Relaxed structures: HfV3Ga2N2

In HfV3Ga2N2, one N atom in 8 (next to 3 Hf and 3 V) was replaced by C, O or P. All runs used one cell of 32 atoms, in which the atoms and the lattice relaxed.

HfV3Ga2N2 (P3m1), relaxed in PBEsol (our DFT code):
{"group": "P3m1", "cell": {"a": 2.979, "c": 12.844}, "sites": [["Ga", "1a", 0, 0, 0.3437], ["Ga", "1b", "1/3", "2/3", 0.8214], ["Hf", "1a", 0, 0, 0.9999], ["N", "1c", "2/3", "1/3", 0.1048], ["N", "1c", "2/3", "1/3", 0.583], ["V", "1a", 0, 0, 0.6615], ["V", "1b", "1/3", "2/3", 0.1845], ["V", "1b", "1/3", "2/3", 0.5039]]}

HfV3Ga2N2 (P3m1), relaxed in MS0 (VASP):
{"group": "P3m1", "cell": {"a": 2.998, "c": 12.818}, "sites": [["Ga", "1a", 0, 0, 0.6552], ["Ga", "1b", "1/3", "2/3", 0.179], ["Hf", "1a", 0, 0, 0.9993], ["N", "1c", "2/3", "1/3", 0.4182], ["N", "1c", "2/3", "1/3", 0.895], ["V", "1a", 0, 0, 0.3391], ["V", "1b", "1/3", "2/3", 0.4987], ["V", "1b", "1/3", "2/3", 0.8128]]}

HfV3Ga2N2 (P3m1), relaxed in HSEsol (our DFT code):
{"group": "P3m1", "cell": {"a": 2.969, "c": 12.715}, "sites": [["Ga", "1a", 0, 0, 0.3439], ["Ga", "1c", "2/3", "1/3", 0.8203], ["Hf", "1a", 0, 0, 0.0007], ["N", "1b", "1/3", "2/3", 0.1056], ["N", "1b", "1/3", "2/3", 0.5825], ["V", "1a", 0, 0, 0.66], ["V", "1c", "2/3", "1/3", 0.1852], ["V", "1c", "2/3", "1/3", 0.5044]]}

HfV3Ga2N2 (P3m1), relaxed in HSE06 (our DFT code):
{"group": "P3m1", "cell": {"a": 2.994, "c": 12.803}, "sites": [["Ga", "1a", 0, 0, 0.656], ["Ga", "1b", "1/3", "2/3", 0.1797], ["Hf", "1a", 0, 0, 0.9991], ["N", "1c", "2/3", "1/3", 0.4174], ["N", "1c", "2/3", "1/3", 0.8946], ["V", "1a", 0, 0, 0.3402], ["V", "1b", "1/3", "2/3", 0.4951], ["V", "1b", "1/3", "2/3", 0.815]]}

C substituting for N (next to 3 Hf and 3 V) in HfV3Ga2N2 (P3m1), 1 in 8, spin-polarized, relaxed in PBEsol (our DFT code):
{"group": "P3m1", "cell": {"a": 5.96, "c": 12.873}, "sites": [["C", "1a", 0, 0, 0.1056], ["Ga", "1b", "1/3", "2/3", 0.8204], ["Ga", "1c", "2/3", "1/3", 0.3449], ["Ga", "3d", 0.167, 0.3341, 0.344], ["Ga", "3d", 0.3338, 0.1669, 0.8211], ["Hf", "1c", "2/3", "1/3", 0.9999], ["Hf", "3d", 0.167, 0.334, 0.9995], ["N", "1a", 0, 0, 0.5829], ["N", "3d", 0.5001, 0.0003, 0.5829], ["N", "3d", 0.5005, 0.001, 0.1047], ["V", "1b", "1/3", "2/3", 0.1848], ["V", "1b", "1/3", "2/3", 0.5043], ["V", "1c", "2/3", "1/3", 0.6612], ["V", "3d", 0.1667, 0.3333, 0.6611], ["V", "3d", 0.3332, 0.1666, 0.5037], ["V", "3d", 0.3347, 0.1674, 0.1852]]}

O substituting for N (next to 3 Hf and 3 V) in HfV3Ga2N2 (P3m1), 1 in 8, relaxed in PBEsol (our DFT code):
{"group": "P3m1", "cell": {"a": 5.957, "c": 12.857}, "sites": [["Ga", "1b", "1/3", "2/3", 0.8211], ["Ga", "1c", "2/3", "1/3", 0.3446], ["Ga", "3d", 0.1674, 0.3349, 0.3439], ["Ga", "3d", 0.3339, 0.167, 0.821], ["Hf", "1c", "2/3", "1/3", 0.9991], ["Hf", "3d", 0.1679, 0.3357, 0.9987], ["N", "1a", 0, 0, 0.5828], ["N", "3d", 0.0001, 0.5001, 0.583], ["N", "3d", 0.0018, 0.5009, 0.1045], ["O", "1a", 0, 0, 0.1066], ["V", "1b", "1/3", "2/3", 0.1827], ["V", "1b", "1/3", "2/3", 0.5045], ["V", "1c", "2/3", "1/3", 0.6611], ["V", "3d", 0.1667, 0.3333, 0.6616], ["V", "3d", 0.3336, 0.1668, 0.5039], ["V", "3d", 0.3454, 0.1727, 0.1861]]}

O substituting for N (next to 3 Hf and 3 V) in HfV3Ga2N2 (P3m1), 1 in 8, relaxed in r2SCAN (VASP):
{"group": "P3m1", "cell": {"a": 5.968, "c": 13.005}, "sites": [["Ga", "1b", "1/3", "2/3", 0.8212], ["Ga", "1c", "2/3", "1/3", 0.3463], ["Ga", "3d", 0.1678, 0.3356, 0.344], ["Ga", "3d", 0.334, 0.167, 0.8211], ["Hf", "1c", "2/3", "1/3", 0.9978], ["Hf", "3d", 0.168, 0.3359, 0.9971], ["N", "1a", 0, 0, 0.5834], ["N", "3d", 0.0001, 0.5001, 0.5832], ["N", "3d", 0.0027, 0.5014, 0.1032], ["O", "1a", 0, 0, 0.1046], ["V", "1b", "1/3", "2/3", 0.1819], ["V", "1b", "1/3", "2/3", 0.5042], ["V", "1c", "2/3", "1/3", 0.6621], ["V", "3d", 0.1668, 0.3336, 0.6629], ["V", "3d", 0.3335, 0.1668, 0.5032], ["V", "3d", 0.3529, 0.1765, 0.1885]]}

O substituting for N (next to 3 Hf and 3 V) in HfV3Ga2N2 (P3m1), 1 in 8, relaxed in HSE06 (our DFT code):
{"group": "P3m1", "cell": {"a": 5.967, "c": 12.992}, "sites": [["Ga", "1b", "1/3", "2/3", 0.8188], ["Ga", "1c", "2/3", "1/3", 0.3544], ["Ga", "3d", 0.1698, 0.3396, 0.3446], ["Ga", "3d", 0.3323, 0.1662, 0.8185], ["Hf", "1c", "2/3", "1/3", 0.9944], ["Hf", "3d", 0.1681, 0.3361, 0.9966], ["N", "1a", 0, 0, 0.5839], ["N", "3d", 0.0035, 0.5017, 0.1029], ["N", "3d", 0.5003, 0.0007, 0.583], ["O", "1a", 0, 0, 0.1049], ["V", "1b", "1/3", "2/3", 0.1784], ["V", "1b", "1/3", "2/3", 0.5071], ["V", "1c", "2/3", "1/3", 0.6592], ["V", "3d", 0.167, 0.3341, 0.6599], ["V", "3d", 0.3325, 0.1663, 0.5062], ["V", "3d", 0.3861, 0.1931, 0.1916]]}

P substituting for N (next to 3 Hf and 3 V) in HfV3Ga2N2 (P3m1), 1 in 8, relaxed in PBEsol (our DFT code):
{"group": "P3m1", "cell": {"a": 6.087, "c": 12.775}, "sites": [["Ga", "1b", "1/3", "2/3", 0.8174], ["Ga", "1c", "2/3", "1/3", 0.3546], ["Ga", "3d", 0.1716, 0.3432, 0.3443], ["Ga", "3d", 0.3322, 0.1661, 0.8185], ["Hf", "1c", "2/3", "1/3", 0.9941], ["Hf", "3d", 0.1696, 0.3393, 0.9957], ["N", "1a", 0, 0, 0.5834], ["N", "3d", 0.0005, 0.5002, 0.1003], ["N", "3d", 0.5004, 0.0009, 0.5829], ["P", "1a", 0, 0, 0.1266], ["V", "1b", "1/3", "2/3", 0.1785], ["V", "1b", "1/3", "2/3", 0.5083], ["V", "1c", "2/3", "1/3", 0.6587], ["V", "3d", 0.1665, 0.333, 0.6589], ["V", "3d", 0.3321, 0.166, 0.5061], ["V", "3d", 0.3879, 0.194, 0.1896]]}

P substituting for N (next to 3 Hf and 3 V) in HfV3Ga2N2 (P3m1), 1 in 8, relaxed in r2SCAN (VASP):
{"group": "P3m1", "cell": {"a": 6.143, "c": 12.792}, "sites": [["Ga", "1b", "1/3", "2/3", 0.8177], ["Ga", "1c", "2/3", "1/3", 0.3549], ["Ga", "3d", 0.1731, 0.3461, 0.3446], ["Ga", "3d", 0.3314, 0.1657, 0.8187], ["Hf", "1c", "2/3", "1/3", 0.9929], ["Hf", "3d", 0.1696, 0.3391, 0.9956], ["N", "1a", 0, 0, 0.5836], ["N", "3d", 0.0004, 0.5002, 0.0985], ["N", "3d", 0.5008, 0.0016, 0.5834], ["P", "1a", 0, 0, 0.127], ["V", "1b", "1/3", "2/3", 0.1784], ["V", "1b", "1/3", "2/3", 0.5094], ["V", "1c", "2/3", "1/3", 0.6593], ["V", "3d", 0.1664, 0.3329, 0.6591], ["V", "3d", 0.3322, 0.1661, 0.5065], ["V", "3d", 0.39, 0.195, 0.1895]]}

P substituting for N (next to 3 Hf and 3 V) in HfV3Ga2N2 (P3m1), 1 in 8, relaxed in MS0 (VASP):
{"group": "P3m1", "cell": {"a": 6.16, "c": 12.689}, "sites": [["Ga", "1b", "1/3", "2/3", 0.819], ["Ga", "1c", "2/3", "1/3", 0.3545], ["Ga", "3d", 0.1718, 0.3435, 0.3438], ["Ga", "3d", 0.3329, 0.1664, 0.8191], ["Hf", "1c", "2/3", "1/3", 0.9926], ["Hf", "3d", 0.1695, 0.339, 0.996], ["N", "1a", 0, 0, 0.584], ["N", "3d", 0.0009, 0.5004, 0.0977], ["N", "3d", 0.5004, 0.0008, 0.583], ["P", "1a", 0, 0, 0.1278], ["V", "1b", "1/3", "2/3", 0.1794], ["V", "1b", "1/3", "2/3", 0.508], ["V", "1c", "2/3", "1/3", 0.6591], ["V", "3d", 0.1666, 0.3332, 0.659], ["V", "3d", 0.3324, 0.1662, 0.5069], ["V", "3d", 0.3927, 0.1963, 0.1898]]}

P substituting for N (next to 3 Hf and 3 V) in HfV3Ga2N2 (P3m1), 1 in 8, relaxed in HSE06 (our DFT code):
{"group": "P3m1", "cell": {"a": 6.197, "c": 12.625}, "sites": [["Ga", "1b", "1/3", "2/3", 0.8158], ["Ga", "1c", "2/3", "1/3", 0.3579], ["Ga", "3d", 0.1731, 0.3462, 0.3452], ["Ga", "3d", 0.3285, 0.1642, 0.8158], ["Hf", "1c", "2/3", "1/3", 0.9908], ["Hf", "3d", 0.1689, 0.3377, 0.9979], ["N", "1a", 0, 0, 0.5833], ["N", "3d", 0.5, 0.0001, 0.0984], ["N", "3d", 0.5006, 0.0011, 0.583], ["P", "1a", 0, 0, 0.1337], ["V", "1b", "1/3", "2/3", 0.1776], ["V", "1b", "1/3", "2/3", 0.5152], ["V", "1c", "2/3", "1/3", 0.6532], ["V", "3d", 0.166, 0.332, 0.6526], ["V", "3d", 0.3322, 0.1661, 0.513], ["V", "3d", 0.3993, 0.1996, 0.1885]]}
